Computed properties of Hf2InN2 (P2/m)

This crystal was built from Y3N2 (R-3m) by replacing Y by In, then replacing 66.7% of the In by Hf in an ordered pattern.

How was it computed?
The geometry is from rVV10 (our DFT code, 420 eV cutoff) under symmetry constraints. Values from the hybrid HSE06+D3(BJ) (our DFT code) and r2SCAN+D3(BJ) (our DFT code) follow a separate relaxation.

Computing times, on virtual CPUs of a shared AMD EPYC server
Method | k-points | One run
rVV10 (our DFT code) | 9×5×4 | 51 s on 1 CPU
r2SCAN+D3(BJ) (our DFT code) | 9×5×4 | 43 s on 1 CPU
SCAN+rVV10 (VASP) | 9×5×4 | not given
HSE06+D3(BJ) (our DFT code) | 9×5×4 | 67 s on 6 CPUs
One run is the wall time to compute the 10-atom cell from scratch, at fixed geometry with those k-points, plus any analysis of its bands, orbitals and charges, which differs between methods.

An atom moved by 1.1 Å as the cell relaxed, so its bonds may not be those that it was built with. The cell's proportions changed by 44% as it relaxed. HSE06+D3(BJ) (our DFT code): In tests on layered crystals, this functional made a layer's own lattice about 1% too small, and put the layers about 3% too close. HSE06+D3(BJ) tends to make a metal's bands too wide and its moments too large, so a GGA is often nearer to measurement. The density of states is a broadened average over interpolated bands, and can be 20% or more from the value at the Fermi level itself. The geometry comes from the rVV10 functional, which tends to make lattice constants too large, by up to about 3%.

Where are the atoms?
The crystal is monoclinic, P2/m (No. 10), with a = 5.422 Å, b = 3.252 Å, c = 9.627 Å, β = 90.2°. Its sites are N 2n (0.179, 1/2, 0.140), 2m (0.654, 0, 0.127); Hf 1a (0, 0, 0), 1e (1/2, 1/2, 0), 2m (0.355, 0, 0.262); In 2n (0.246, 1/2, 0.560).

What does the calculation predict?
Formation energy (eV/atom): rVV10 gives −1.051, HSE06+D3(BJ) gives −1.147, r2SCAN+D3(BJ) gives −1.230
Volume per atom (Å³): rVV10 gives 16.98, HSE06+D3(BJ) gives 15.66, r2SCAN+D3(BJ) gives 16.33
Bulk modulus (GPa): rVV10 gives 76, r2SCAN+D3(BJ) gives 88
Density of states within 0.4 eV of E_F (states/eV per atom): rVV10 gives 0.30, HSE06+D3(BJ) gives 0.23, r2SCAN+D3(BJ) gives 0.26

It has no band gap in rVV10. It has none in HSE06+D3(BJ) either.

What is known of its stability?
At 0 K, rVV10 finds no imaginary vibration at the zone centre.